Tetragonal Zr2Ag5 from first principles

Zr2Ag5 was modelled from Ti2Ag5 (I4/mmm) by replacing Ti by Zr.

VASP relaxed the cell in PBEsol, with PBE PAW potentials (Zr_sv, Ag), a 500 eV cutoff, Gaussian smearing of 0.1 eV.

Computing times, on virtual CPUs of a shared Intel Xeon server
Method | k-points | One run
PBEsol (VASP) | 13×13×13 | 2 min on 6 CPUs
One run is the wall time to compute the 7-atom cell from scratch, at fixed geometry with those k-points, plus any analysis of its bands, orbitals and charges, which differs between methods.

Optical values are for the mean permittivity over polarisations, from direct transitions, broadened by 0.1 eV or more, and lack excitons, local fields and phonons. They have a k-mesh of their own (20×20×20), which can leave them a few per cent off. Free electrons have Gaussian fillings of 0.2 eV here, and an assumed damping of 0.1 eV. In tests on known metals, the reflectance of orange or red light was typically 5 points off, but up to 30 in coloured ones such as copper and gold. In tests on known crystals, the index and extinction at 193 nm were typically 0.1 off, and at times 0.6. The density of states is a broadened average over interpolated bands, and can be 20% or more from the value at the Fermi level itself.

The crystal is tetragonal (I4/mmm). Its primitive cell in POSCAR format:
Zr2Ag5
1.0
0 0 3.0035
-3.0035 0 0
1.5017 -14.1247 1.5017
Zr Ag
2 5
Direct
0.29 0.71 0.4199
0.71 0.29 0.5801
0 0 0
0.133 0.867 0.7339
0.867 0.133 0.2661
0.4338 0.5662 0.1324
0.5662 0.4338 0.8676

Property | PBEsol
Formation energy (eV/atom) | −0.045
Volume per atom (Å³) | 18.20
Reflectance at 589 nm (%) | 64.4
Refractive index at 589 nm | 2.39
Extinction coefficient at 193 nm | 1.62
Density of states at E_F (states/eV per atom) | 0.45

It has no band gap in PBEsol. The machine-learned potential MACE-MPA-0 has no result, as it relaxes the crystal to another structure. The force field EAM has no result, as it relaxes the crystal to another structure.